Relaxed structures: ScNbCo2Sb2

Films of ScNbCo2Sb2 with (11-20) faces were cut to different thicknesses. Each has the bulk's composition, and bare surfaces. Indices refer to the conventional cell of the ordered crystal (R3m). On the cubic axes of the simpler crystal in which Sc and Nb aren't told apart, (11-20) is of the type {110}. The in-plane lattice was held at the bulk's, and all atoms relaxed.

The (11-20) surface of ScNbCo2Sb2 (R3m), 4.2 Å film, relaxed in LDA (Quantum ESPRESSO):
12
Lattice="7.1998 -0.001 0 -2.4085 6.8001 0 0 0 15.0851" pbc="T T F"
Sb 6.011 0.914 6.238
Sb 1.191 4.196 6.373
Sc -1.254 5.905 6.6
Co 3.685 0.019 6.67
Nb 3.628 2.595 6.748
Co 5.918 3.369 6.774
Nb 2.423 5.995 8.337
Co 4.714 6.769 8.311
Co 2.48 3.419 8.415
Sc -0.05 2.505 8.485
Sb 2.395 0.796 8.712
Sb 4.807 4.314 8.847

The (11-20) surface of ScNbCo2Sb2 (R3m), 6.3 Å film, relaxed in LDA (Quantum ESPRESSO):
18
Lattice="7.1998 -0.001 0 -2.4085 6.8001 0 0 0 17.1701" pbc="T T F"
Sb 6.02 0.845 6.326
Sb 1.267 4.206 6.399
Sc -1.188 5.923 6.452
Co 5.898 3.359 6.631
Co 3.657 0.055 6.712
Nb 3.64 2.528 6.662
Sb 2.246 0.833 8.585
Sc -0.09 2.591 8.585
Co 2.53 3.364 8.585
Sb 4.799 4.369 8.585
Nb 2.354 6.012 8.585
Co 4.698 6.787 8.585
Co 3.657 0.055 10.458
Nb 3.64 2.528 10.508
Co 5.898 3.359 10.54
Sc -1.188 5.923 10.718
Sb 6.02 0.845 10.844
Sb 1.267 4.206 10.771

The (11-20) surface of ScNbCo2Sb2 (R3m), 8.3 Å film, relaxed in LDA (Quantum ESPRESSO):
24
Lattice="7.1998 -0.001 0 -2.4085 6.8001 0 0 0 19.2552" pbc="T T F"
Sb 6.013 0.837 6.298
Sb 1.284 4.215 6.384
Sc -1.174 5.92 6.511
Co 5.897 3.359 6.645
Co 3.662 0.052 6.745
Nb 3.642 2.536 6.688
Sc -0.062 2.57 8.48
Nb 2.383 5.974 8.547
Co 4.693 6.782 8.524
Co 2.492 3.395 8.574
Sb 4.809 4.318 8.649
Sb 2.307 0.835 8.655
Sb 6.013 0.918 10.606
Sb 1.103 4.235 10.6
Nb 3.587 2.574 10.708
Co 5.897 3.382 10.731
Co 1.288 6.795 10.682
Sc -1.266 5.97 10.775
Co 2.458 3.452 12.51
Nb 2.437 5.936 12.567
Co 4.693 6.759 12.61
Sc 0.031 2.52 12.744
Sb 2.488 0.815 12.871
Sb 4.809 4.237 12.957
